Cr12B3As2P4 (Pm)

The starting structure is that of V4CP2 (P-62m), with V replaced by Cr, C replaced by B, and the P on one of its sites replaced by As.

Method
VASP relaxed the atoms and the lattice in PBE, with PBE PAW potentials (B, P, Cr_pv, As), a 520 eV cutoff, Gaussian smearing of 0.1 eV and 3×3×8 k-points along the computed cell's own vectors. The spins are collinear and spin–orbit coupling is left out, so no moment has an orbital part. An atom's moment is the part within a sphere round it, so the atoms' moments needn't add up to the cell's. In a test, such moments on V to Ni lay typically 0.2 to 0.4 μB from measured ordered moments. In a test, a search of spin orders like the one below ended with antiparallel spins for three in four known antiferromagnets, and with parallel ones for seven in eight ferromagnets.

Computing times, on virtual CPUs of a shared server
Method | k-points | Work | Runs | Total CPU time
PBE (VASP) | 3×3×8 | 1 cell of 21 atoms, relaxed | 9 | 6.9 h
A total includes any relaxation, mostly from another method's geometry, and further runs for band edges, spin states, other properties or references, whose cells and meshes can differ.

The relaxed crystal lies within 0.1 Å of the higher symmetry P-62m. In a test of crystals so near a higher symmetry, about one in twenty had stopped over 1 meV per atom short of its minimum. The PBE formation energy is against the pure elements, each relaxed by the same method, and has no fitted corrections. In a test on known compounds, such values lay typically 0.05 eV per atom from measured enthalpies, and over 0.18 in one case of ten. It doesn't show whether the crystal is stable against other compounds.

Results
Net spin moment of the 21-atom cell: PBE gives 8.31 μB
Formation energy: PBE gives −0.245 eV/atom
Volume: PBE gives 11.67 Å³ per atom

In PBE the state given has antiparallel spins that don't cancel, and no gap or one of under 0.1 eV. Its spins started with sizes of 3 μB on some of the Cr. The crystal was first relaxed from a start with parallel spins, and two other patterns of signs were then tried at that geometry. The lower lay 3 meV per atom of Cr below the first state, so it was relaxed in its turn and is the one given. The first had parallel spins, with a net moment of 9.76 μB for this cell. So small a difference leaves the true order open. The relaxation kept the symmetry of the atoms and their starting spins. Any distortions of under 0.02 Å were then averaged out. The crystal started in the space group P-62m and ended in Pm. That change may belong to this one state at 0 K, and need not be seen in a sample.

Structure
The crystal is monoclinic, Pm (No. 6), with a = 9.130 Å, b = 3.388 Å, c = 9.135 Å, β = 119.9°. These and the sites are of the conventional cell, and the computed one has 21 atoms.

Element | Site | Position | Spin moment in PBE (μB)
B | 1a | 0.0011, 0, 0.6775 | −0.05
B | 1a | 0.6772, 0, 0.0009 | 0.00
B | 1a | 0.3245, 0, 0.3241 | −0.05
P | 1a | 0.0001, 0, 0.0006 | 0.00
P | 1b | 0.9995, 1/2, 0.2870 | −0.01
P | 1b | 0.2867, 1/2, 0.9998 | −0.04
P | 1b | 0.7129, 1/2, 0.7137 | −0.04
Cr | 1b | 0.1774, 1/2, 0.1777 | 0.04
Cr | 1b | 0.8222, 1/2, 0.0004 | −0.11
Cr | 1b | 0, 1/2, 0.8226 | 0.17
Cr | 1b | 0.9989, 1/2, 0.5416 | 1.41
Cr | 1b | 0.5387, 1/2, 0.9961 | 1.40
Cr | 1b | 0.4597, 1/2, 0.4588 | 1.37
Cr | 1a | 0.5527, 0, 0.7466 | 1.02
Cr | 1a | 0.1921, 0, 0.4461 | 1.13
Cr | 1a | 0.2555, 0, 0.8085 | 0.76
Cr | 1a | 0.4467, 0, 0.1914 | 1.12
Cr | 1a | 0.7470, 0, 0.5543 | 1.18
Cr | 1a | 0.8081, 0, 0.2540 | −1.09
As | 1b | 0.3324, 1/2, 0.6655 | −0.06
As | 1b | 0.6666, 1/2, 0.3327 | −0.05